Crystal record: HgSbS2 (R-3m)

HgSbS2 was modelled from AuSbS2 (R-3m; itself made from MgO by substitution) by replacing Au by Hg.

Method
VASP relaxed the cell in PBE, with PBE PAW potentials (S, Sb, Hg), a 500 eV cutoff, Gaussian smearing of 0.1 eV. A copy was also relaxed with the machine-learned potential PET-OMat-S.

Computing times, on virtual CPUs of a shared server
Method | k-points | One run
PBE (VASP) | 11×11×11 | 2.4 min on 1 CPU
r2SCAN (VASP) | 11×11×11 | 11 min on 2 CPUs
PET-OMat-S | n/a | under 1 s on 1 CPU
One run is the wall time to compute the 4-atom cell from scratch, at fixed geometry with those k-points, plus any analysis of its bands, orbitals and charges, which differs between methods.

A machine-learned potential finds that this structure, once disturbed, distorts and gains at least 103 meV per atom. The density of states is a broadened average over interpolated bands, and can be 20% or more from the value at the Fermi level itself. The formation energy's elemental references include the S8 molecule. The Fermi velocity is from interpolated bands, which at times puts it 10 to 20% too low.

Structure
The crystal is trigonal (R-3m). Its primitive cell in POSCAR format:
HgSbS2
1.0
-4.0199 0 0
2.0099 -3.4813 0
2.0099 1.1604 6.8173
S Sb Hg
2 1 1
Direct
0.4837 0.7419 0.2256
0.5163 0.2581 0.7744
0 0 0
0 0.5 0.5

Stability
At 0 K, PET-OMat-S finds almost no stiffness against one strain.

Properties
Formation energy (eV/atom): PBE gives −0.059, PET-OMat-S gives −0.077
Volume per atom (Å³): PBE gives 23.85, PET-OMat-S gives 23.87
Density of states at E_F (states/eV per atom): PBE gives 0.51
Mean Fermi velocity (10⁵ m/s): PBE gives 6.2

It has no band gap in PBE, and the states at the Fermi level are mainly S p and Hg s.